Relaxed structures: Ta5V2C6Si

In Ta5V2C6Si, every V atom was replaced by Ti or Cr. Each began in the structure of Ta5V2C6Si, and the atoms and the lattice relaxed within its symmetry.

Ta5Ti2C6Si (R3m), unstable to distortion according to a learned potential, relaxed in PBEsol:
{"group": "R3m", "cell": {"a": 3.117, "c": 57.56}, "sites": [["C", "3a", 0, 0, 0.0764], ["C", "3a", 0, 0, 0.2104], ["C", "3a", 0, 0, 0.3648], ["C", "3a", 0, 0, 0.4993], ["C", "3a", 0, 0, 0.7879], ["C", "3a", 0, 0, 0.9205], ["Si", "3a", 0, 0, 0.6413], ["Ta", "3a", 0, 0, 0.0111], ["Ta", "3a", 0, 0, 0.1432], ["Ta", "3a", 0, 0, 0.4326], ["Ta", "3a", 0, 0, 0.7205], ["Ta", "3a", 0, 0, 0.8555], ["Ti", "3a", 0, 0, 0.2719], ["Ti", "3a", 0, 0, 0.5646]]}

Ta5Ti2C6Si (R3m), held on the lattice of Ta5V2C6Si, relaxed in r2SCAN:
{"group": "R3m", "cell": {"a": 3.106, "c": 57.307}, "sites": [["C", "3a", 0, 0, 0.079], ["C", "3a", 0, 0, 0.2122], ["C", "3a", 0, 0, 0.5007], ["C", "3a", 0, 0, 0.6356], ["C", "3a", 0, 0, 0.7894], ["C", "3a", 0, 0, 0.9239], ["Si", "3a", 0, 0, 0.3587], ["Ta", "3a", 0, 0, 0.1444], ["Ta", "3a", 0, 0, 0.2799], ["Ta", "3a", 0, 0, 0.5676], ["Ta", "3a", 0, 0, 0.8568], ["Ta", "3a", 0, 0, 0.9894], ["Ti", "3a", 0, 0, 0.435], ["Ti", "3a", 0, 0, 0.7275]]}

Ta5Ti2C6Si (R3m), held on the lattice of Ta5V2C6Si, relaxed in PBEsol:
{"group": "R3m", "cell": {"a": 3.089, "c": 56.989}, "sites": [["C", "3a", 0, 0, 0.0762], ["C", "3a", 0, 0, 0.2108], ["C", "3a", 0, 0, 0.3644], ["C", "3a", 0, 0, 0.4995], ["C", "3a", 0, 0, 0.7879], ["C", "3a", 0, 0, 0.9208], ["Si", "3a", 0, 0, 0.641], ["Ta", "3a", 0, 0, 0.0105], ["Ta", "3a", 0, 0, 0.1433], ["Ta", "3a", 0, 0, 0.4325], ["Ta", "3a", 0, 0, 0.7201], ["Ta", "3a", 0, 0, 0.8557], ["Ti", "3a", 0, 0, 0.2724], ["Ti", "3a", 0, 0, 0.565]]}
